Crystal record: Zr2Ru3PtSi3 (Amm2)

This crystal was derived from Zr2Ru3PdSi3 (Amm2; itself made from ZrRuSi by substitution) by replacing Pd by Pt.

How was it computed?
The geometry is from r2SCAN (our DFT code, 500 eV cutoff) under symmetry constraints. Single-point runs followed with the hybrid HSE06 (our DFT code). Values from PBEsol (our DFT code) and the machine-learned potential MACE-MPA-0 follow a separate relaxation.

Computing times, on virtual CPUs of a shared Intel Xeon server
Method | k-points | One run
r2SCAN (our DFT code) | 8×6×6 | 4.9 min on 1 CPU
r2SCAN (VASP) | 8×6×6 | not given
PBEsol (our DFT code) | 8×6×6 | 2.6 min on 1 CPU
MS-PBEl (VASP) | 8×6×6 | not given
HSE06 (our DFT code) | 8×6×6 | 2.9 min on 6 CPUs
HSE12 (our DFT code) | 8×6×6 | 4.6 min on 6 CPUs
MACE-MPA-0 | n/a | under 1 s on 1 CPU
One run is the wall time to compute the 9-atom cell from scratch, at fixed geometry with those k-points, plus any analysis of its bands, orbitals and charges, which differs between methods.

HSE06 tends to make a metal's bands too wide and its moments too large, so a GGA is often nearer to measurement. The density of states is a broadened average over interpolated bands, and can be 20% or more from the value at the Fermi level itself.

Where are the atoms?
data_Zr2Ru3PtSi3
_symmetry_space_group_name_H-M 'Amm2'
_symmetry_Int_Tables_number 38
_cell_length_a 3.826
_cell_length_b 10.714
_cell_length_c 6.642
_cell_angle_alpha 90
_cell_angle_beta 90
_cell_angle_gamma 90
loop_
_atom_site_label
_atom_site_fract_x
_atom_site_fract_y
_atom_site_fract_z
Si1 0.5 0 0.973
Si2 0 0.347 0.0102
Zr1 0.5 0.2054 0.2165
Ru1 0 0.3709 0.3738
Ru2 0 0 0.2427
Pt1 0.5 0 0.5831

What does the calculation predict?
Formation energy (eV/atom): r2SCAN gives −0.837, PBEsol gives −0.832, MACE-MPA-0 gives −0.808
Volume per atom (Å³): r2SCAN gives 15.13, PBEsol gives 14.90, MACE-MPA-0 gives 15.31
Bulk modulus (GPa): PBEsol gives 222, MACE-MPA-0 gives 204
Density of states at E_F (states/eV per atom): r2SCAN gives 0.55, HSE06 gives 0.40, PBEsol gives 0.61
Shear modulus (GPa): PBEsol gives 89, MACE-MPA-0 gives 74
Debye temperature from elasticity (K): PBEsol gives 415, MACE-MPA-0 gives 381

It has no band gap in r2SCAN. It has none in HSE06 or HSE12 either.

What is known of its stability?
At 0 K, PBEsol finds an imaginary vibration in a supercell of 144 atoms, which may only come from too few k-points.